Tetragonal Na4CuNiF8 from first principles

The starting structure is that of K2CuF4 (I4/mcm), with the Cu on one of its sites replaced by Ni, and K replaced by Na.

VASP relaxed the atoms and the lattice in PBE+U, with PBE PAW potentials (F, Na_pv, Ni_pv, Cu), a 520 eV cutoff, Gaussian smearing of 0.05 eV, U = 6.2 eV on Ni d and 4×4×4 k-points along the computed cell's own vectors. r2SCAN was run once at that geometry, with no U, from the same starting spins. The spins are collinear and spin–orbit coupling is left out, so no moment has an orbital part. An atom's moment is the part within a sphere round it, so the atoms' moments needn't add up to the cell's. In a test, such moments on V to Ni lay typically 0.2 to 0.4 μB from measured ordered moments. In a test, a search of spin orders like the one below ended with antiparallel spins for three in four known antiferromagnets, and with parallel ones for seven in eight ferromagnets.

Computing times, on virtual CPUs of a shared server
Method | k-points | Work | Runs | Total CPU time
PBE+U (VASP) | 4×4×4 | 1 cell of 28 atoms, relaxed | 16 | 18 h
r2SCAN (VASP) | 4×4×4 | 1 cell of 28 atoms, fixed geometry | 1 | 1.9 h
A total includes any relaxation, mostly from another method's geometry, and further runs for band edges, spin states, other properties or references, whose cells and meshes can differ.

A machine-learned potential finds that the relaxed structure, once disturbed, distorts and gains about 30 meV per atom or more. The PBE+U formation energy is against the pure elements, each relaxed by the same method but with no U on Ni. It includes the fitted corrections of Wang et al. (2021) that the Materials Project uses: −0.462 eV for each F and −2.541 eV for each Ni. In a test on known compounds, such values lay typically 0.05 eV per atom from measured enthalpies, and over 0.18 in one case of ten. It doesn't show whether the crystal is stable against other compounds.

The crystal is tetragonal (I4/mcm). Its 28-atom cell in extended XYZ format, in Å:
28
Lattice="0 -5.6743 0 -5.6743 0 0 2.8371 -2.8371 -11.7247" pbc="T T T"
F -2.837 -2.837 -7.855
F -1.419 -4.256 -5.862
F 0 -2.837 -9.747
F -1.419 -1.419 -5.862
F -1.461 -1.376 0
F 0 -5.674 -3.87
F -2.837 -5.674 -9.747
F -2.837 -5.674 -1.977
F -2.837 -2.837 -3.87
F 1.419 -4.256 -5.862
F -4.213 -4.299 0
F 0 -2.837 -1.977
F -4.299 -1.461 0
F 0 -5.674 -7.855
F -1.376 -4.213 0
F 1.419 -1.419 -5.862
Na -2.837 -2.837 -1.663
Na 0 -5.674 -10.061
Na 0 -5.674 -1.663
Na -2.837 -2.837 -10.061
Na 0 -2.837 -4.17
Na -2.837 -5.674 -7.555
Na 0 -2.837 -7.555
Na -2.837 -5.674 -4.17
Ni 0 -5.674 -5.862
Ni -2.837 -2.837 -5.862
Cu 0 -2.837 0
Cu -2.837 0 0

Spin moments in μB, in the same order of atoms:
PBE+U: 0.03 0.04 0.06 0.04 0.07 0.03 0.06 0.06 0.03 0.04 0.07 0.06 0.07 0.03 0.07 0.04 0.00 0.00 0.00 0.00 0.00 0.00 0.00 0.00 1.85 1.85 0.72 0.72
r2SCAN: 0.04 0.06 0.06 0.06 0.06 0.04 0.06 0.06 0.04 0.06 0.06 0.06 0.06 0.04 0.06 0.06 0.00 0.00 0.00 0.00 0.00 0.00 0.00 0.00 1.78 1.78 0.76 0.76

Net spin moment of the 28-atom cell: PBE+U gives 6.00 μB, r2SCAN gives 5.99 μB
Formation energy: PBE+U gives −2.558 eV/atom
Volume: PBE+U gives 13.48 Å³ per atom

In PBE+U the state given has parallel spins, and a gap at the computed k-points. Its spins started with sizes of 1 μB on Ni and 1 μB on Cu. The crystal was first relaxed from a start with parallel spins, and two other patterns of signs were then tried at that geometry. The first state is the one given. The nearest other had antiparallel spins that don't cancel, with a net moment of 2.00 μB for this cell, and lay within 1 meV per atom of Cu or Ni of it, above or below. So small a difference leaves the true order open. The relaxation kept the symmetry of the atoms and their starting spins. Any distortions of under 0.02 Å were then averaged out.